Relaxed structures: Sc2AgGa3

Hydrostatic pressure was applied to Sc2AgGa3. The atoms and the lattice relaxed at each pressure.

Sc2AgGa3 (Pmm2), relaxed in vdW-DF3-opt1 (Quantum ESPRESSO):
{"group": "Pmm2", "cell": {"a": 3.17, "b": 4.4, "c": 7.558}, "sites": [["Ag", "1c", 0.5, 0, 0.3279], ["Ga", "1c", 0.5, 0, 0.6642], ["Ga", "1d", 0.5, 0.5, 0.1629], ["Ga", "1d", 0.5, 0.5, 0.8313], ["Sc", "1a", 0, 0, 0.9881], ["Sc", "1b", 0, 0.5, 0.5067]]}

Sc2AgGa3 (Pmm2), relaxed in BLYP (VASP):
{"group": "Pmm2", "cell": {"a": 3.301, "b": 4.536, "c": 7.763}, "sites": [["Ag", "1c", 0.5, 0, 0.3269], ["Ga", "1c", 0.5, 0, 0.6636], ["Ga", "1d", 0.5, 0.5, 0.1638], ["Ga", "1d", 0.5, 0.5, 0.8316], ["Sc", "1a", 0, 0, 0.9857], ["Sc", "1b", 0, 0.5, 0.5096]]}

Sc2AgGa3 (Pmm2), relaxed in HSE06 (our DFT code):
{"group": "Pmm2", "cell": {"a": 3.212, "b": 4.448, "c": 7.636}, "sites": [["Ag", "1c", 0.5, 0, 0.3273], ["Ga", "1c", 0.5, 0, 0.6632], ["Ga", "1d", 0.5, 0.5, 0.1639], ["Ga", "1d", 0.5, 0.5, 0.832], ["Sc", "1a", 0, 0, 0.9869], ["Sc", "1b", 0, 0.5, 0.5078]]}

Sc2AgGa3 (Pmm2), at 4 GPa, relaxed in r2SCAN (our DFT code) (doubtful: two programs disagree under PBEsol):
{"group": "Pmm2", "cell": {"a": 3.161, "b": 4.365, "c": 7.511}, "sites": [["Ag", "1c", 0.5, 0, 0.3281], ["Ga", "1c", 0.5, 0, 0.6644], ["Ga", "1d", 0.5, 0.5, 0.1622], ["Ga", "1d", 0.5, 0.5, 0.8315], ["Sc", "1a", 0, 0, 0.9879], ["Sc", "1b", 0, 0.5, 0.5071]]}

Sc2AgGa3 (Pmm2), at 4 GPa, relaxed in PBEsol (our DFT code) (doubtful: two programs disagree under PBEsol):
{"group": "Pmm2", "cell": {"a": 3.108, "b": 4.348, "c": 7.483}, "sites": [["Ag", "1c", 0.5, 0, 0.3283], ["Ga", "1c", 0.5, 0, 0.6644], ["Ga", "1d", 0.5, 0.5, 0.1625], ["Ga", "1d", 0.5, 0.5, 0.8312], ["Sc", "1a", 0, 0, 0.9887], ["Sc", "1b", 0, 0.5, 0.5061]]}

Sc2AgGa3 (Pmm2), at 4 GPa, relaxed in vdW-DF3-opt1 (Quantum ESPRESSO):
{"group": "Pmm2", "cell": {"a": 3.106, "b": 4.353, "c": 7.487}, "sites": [["Ag", "1c", 0.5, 0, 0.3282], ["Ga", "1c", 0.5, 0, 0.6647], ["Ga", "1d", 0.5, 0.5, 0.1622], ["Ga", "1d", 0.5, 0.5, 0.8312], ["Sc", "1a", 0, 0, 0.9884], ["Sc", "1b", 0, 0.5, 0.5064]]}

Sc2AgGa3 (Pmm2), at 4 GPa, relaxed in BLYP (VASP):
{"group": "Pmm2", "cell": {"a": 3.215, "b": 4.473, "c": 7.675}, "sites": [["Ag", "1c", 0.5, 0, 0.3275], ["Ga", "1c", 0.5, 0, 0.6642], ["Ga", "1d", 0.5, 0.5, 0.1628], ["Ga", "1d", 0.5, 0.5, 0.8314], ["Sc", "1a", 0, 0, 0.9866], ["Sc", "1b", 0, 0.5, 0.5086]]}

Sc2AgGa3 (Pmm2), at 4 GPa, relaxed in HSE06 (our DFT code):
{"group": "Pmm2", "cell": {"a": 3.152, "b": 4.394, "c": 7.558}, "sites": [["Ag", "1c", 0.5, 0, 0.3277], ["Ga", "1c", 0.5, 0, 0.6636], ["Ga", "1d", 0.5, 0.5, 0.1633], ["Ga", "1d", 0.5, 0.5, 0.8319], ["Sc", "1a", 0, 0, 0.9874], ["Sc", "1b", 0, 0.5, 0.5071]]}

Sc2AgGa3 (Pmm2), at 8 GPa, relaxed in r2SCAN (our DFT code) (doubtful: two programs disagree under PBEsol):
{"group": "Pmm2", "cell": {"a": 3.105, "b": 4.326, "c": 7.45}, "sites": [["Ag", "1c", 0.5, 0, 0.3283], ["Ga", "1c", 0.5, 0, 0.6649], ["Ga", "1d", 0.5, 0.5, 0.1617], ["Ga", "1d", 0.5, 0.5, 0.8313], ["Sc", "1a", 0, 0, 0.9882], ["Sc", "1b", 0, 0.5, 0.5067]]}

Sc2AgGa3 (Pmm2), at 8 GPa, relaxed in PBEsol (our DFT code) (doubtful: two programs disagree under PBEsol):
{"group": "Pmm2", "cell": {"a": 3.055, "b": 4.309, "c": 7.423}, "sites": [["Ag", "1c", 0.5, 0, 0.3285], ["Ga", "1c", 0.5, 0, 0.6648], ["Ga", "1d", 0.5, 0.5, 0.162], ["Ga", "1d", 0.5, 0.5, 0.831], ["Sc", "1a", 0, 0, 0.9889], ["Sc", "1b", 0, 0.5, 0.5059]]}

Sc2AgGa3 (Pmm2), at 8 GPa, relaxed in vdW-DF3-opt1 (Quantum ESPRESSO):
{"group": "Pmm2", "cell": {"a": 3.054, "b": 4.314, "c": 7.426}, "sites": [["Ag", "1c", 0.5, 0, 0.3285], ["Ga", "1c", 0.5, 0, 0.6652], ["Ga", "1d", 0.5, 0.5, 0.1616], ["Ga", "1d", 0.5, 0.5, 0.831], ["Sc", "1a", 0, 0, 0.9886], ["Sc", "1b", 0, 0.5, 0.5062]]}

Sc2AgGa3 (Pmm2), at 8 GPa, relaxed in BLYP (VASP):
{"group": "Pmm2", "cell": {"a": 3.149, "b": 4.423, "c": 7.6}, "sites": [["Ag", "1c", 0.5, 0, 0.3279], ["Ga", "1c", 0.5, 0, 0.6648], ["Ga", "1d", 0.5, 0.5, 0.1622], ["Ga", "1d", 0.5, 0.5, 0.8312], ["Sc", "1a", 0, 0, 0.9871], ["Sc", "1b", 0, 0.5, 0.508]]}

Sc2AgGa3 (Pmm2), at 8 GPa, relaxed in HSE06 (our DFT code):
{"group": "Pmm2", "cell": {"a": 3.101, "b": 4.349, "c": 7.49}, "sites": [["Ag", "1c", 0.5, 0, 0.328], ["Ga", "1c", 0.5, 0, 0.664], ["Ga", "1d", 0.5, 0.5, 0.1629], ["Ga", "1d", 0.5, 0.5, 0.8318], ["Sc", "1a", 0, 0, 0.9878], ["Sc", "1b", 0, 0.5, 0.5066]]}

Sc2AgGa3 (Pmm2), at 12 GPa, relaxed in r2SCAN (our DFT code) (doubtful: two programs disagree under PBEsol):
{"group": "Pmm2", "cell": {"a": 3.058, "b": 4.292, "c": 7.395}, "sites": [["Ag", "1c", 0.5, 0, 0.3285], ["Ga", "1c", 0.5, 0, 0.6653], ["Ga", "1d", 0.5, 0.5, 0.1613], ["Ga", "1d", 0.5, 0.5, 0.8312], ["Sc", "1a", 0, 0, 0.9885], ["Sc", "1b", 0, 0.5, 0.5064]]}

Sc2AgGa3 (Pmm2), at 12 GPa, relaxed in PBEsol (our DFT code) (doubtful: two programs disagree under PBEsol):
{"group": "Pmm2", "cell": {"a": 3.01, "b": 4.275, "c": 7.368}, "sites": [["Ag", "1c", 0.5, 0, 0.3286], ["Ga", "1c", 0.5, 0, 0.6652], ["Ga", "1d", 0.5, 0.5, 0.1616], ["Ga", "1d", 0.5, 0.5, 0.8309], ["Sc", "1a", 0, 0, 0.989], ["Sc", "1b", 0, 0.5, 0.5057]]}

Sc2AgGa3 (Pmm2), at 12 GPa, relaxed in vdW-DF3-opt1 (Quantum ESPRESSO):
{"group": "Pmm2", "cell": {"a": 3.01, "b": 4.279, "c": 7.373}, "sites": [["Ag", "1c", 0.5, 0, 0.3286], ["Ga", "1c", 0.5, 0, 0.6655], ["Ga", "1d", 0.5, 0.5, 0.1612], ["Ga", "1d", 0.5, 0.5, 0.8309], ["Sc", "1a", 0, 0, 0.9888], ["Sc", "1b", 0, 0.5, 0.506]]}

Sc2AgGa3 (Pmm2), at 12 GPa, relaxed in BLYP (VASP):
{"group": "Pmm2", "cell": {"a": 3.095, "b": 4.38, "c": 7.534}, "sites": [["Ag", "1c", 0.5, 0, 0.3282], ["Ga", "1c", 0.5, 0, 0.6652], ["Ga", "1d", 0.5, 0.5, 0.1616], ["Ga", "1d", 0.5, 0.5, 0.831], ["Sc", "1a", 0, 0, 0.9876], ["Sc", "1b", 0, 0.5, 0.5075]]}

Sc2AgGa3 (Pmm2), at 12 GPa, relaxed in HSE06 (our DFT code):
{"group": "Pmm2", "cell": {"a": 3.057, "b": 4.311, "c": 7.432}, "sites": [["Ag", "1c", 0.5, 0, 0.3282], ["Ga", "1c", 0.5, 0, 0.6643], ["Ga", "1d", 0.5, 0.5, 0.1625], ["Ga", "1d", 0.5, 0.5, 0.8318], ["Sc", "1a", 0, 0, 0.9881], ["Sc", "1b", 0, 0.5, 0.5063]]}

Sc2AgGa3 (Pmm2), at 16 GPa, relaxed in r2SCAN (our DFT code) (doubtful: two programs disagree under PBEsol):
{"group": "Pmm2", "cell": {"a": 3.017, "b": 4.261, "c": 7.347}, "sites": [["Ag", "1c", 0.5, 0, 0.3287], ["Ga", "1c", 0.5, 0, 0.6656], ["Ga", "1d", 0.5, 0.5, 0.1609], ["Ga", "1d", 0.5, 0.5, 0.831], ["Sc", "1a", 0, 0, 0.9887], ["Sc", "1b", 0, 0.5, 0.5062]]}

Sc2AgGa3 (Pmm2), at 16 GPa, relaxed in PBEsol (our DFT code) (doubtful: two programs disagree under PBEsol):
{"group": "Pmm2", "cell": {"a": 2.971, "b": 4.245, "c": 7.32}, "sites": [["Ag", "1c", 0.5, 0, 0.3288], ["Ga", "1c", 0.5, 0, 0.6655], ["Ga", "1d", 0.5, 0.5, 0.1612], ["Ga", "1d", 0.5, 0.5, 0.8308], ["Sc", "1a", 0, 0, 0.9892], ["Sc", "1b", 0, 0.5, 0.5056]]}

Sc2AgGa3 (Pmm2), at 16 GPa, relaxed in vdW-DF3-opt1 (Quantum ESPRESSO):
{"group": "Pmm2", "cell": {"a": 2.971, "b": 4.249, "c": 7.325}, "sites": [["Ag", "1c", 0.5, 0, 0.3288], ["Ga", "1c", 0.5, 0, 0.6658], ["Ga", "1d", 0.5, 0.5, 0.1608], ["Ga", "1d", 0.5, 0.5, 0.8308], ["Sc", "1a", 0, 0, 0.9889], ["Sc", "1b", 0, 0.5, 0.5059]]}

Sc2AgGa3 (Pmm2), at 16 GPa, relaxed in BLYP (VASP):
{"group": "Pmm2", "cell": {"a": 3.049, "b": 4.344, "c": 7.477}, "sites": [["Ag", "1c", 0.5, 0, 0.3284], ["Ga", "1c", 0.5, 0, 0.6655], ["Ga", "1d", 0.5, 0.5, 0.1612], ["Ga", "1d", 0.5, 0.5, 0.8309], ["Sc", "1a", 0, 0, 0.9879], ["Sc", "1b", 0, 0.5, 0.5071]]}

Sc2AgGa3 (Pmm2), at 16 GPa, relaxed in HSE06 (our DFT code):
{"group": "Pmm2", "cell": {"a": 3.018, "b": 4.277, "c": 7.379}, "sites": [["Ag", "1c", 0.5, 0, 0.3283], ["Ga", "1c", 0.5, 0, 0.6646], ["Ga", "1d", 0.5, 0.5, 0.1621], ["Ga", "1d", 0.5, 0.5, 0.8318], ["Sc", "1a", 0, 0, 0.9882], ["Sc", "1b", 0, 0.5, 0.5061]]}
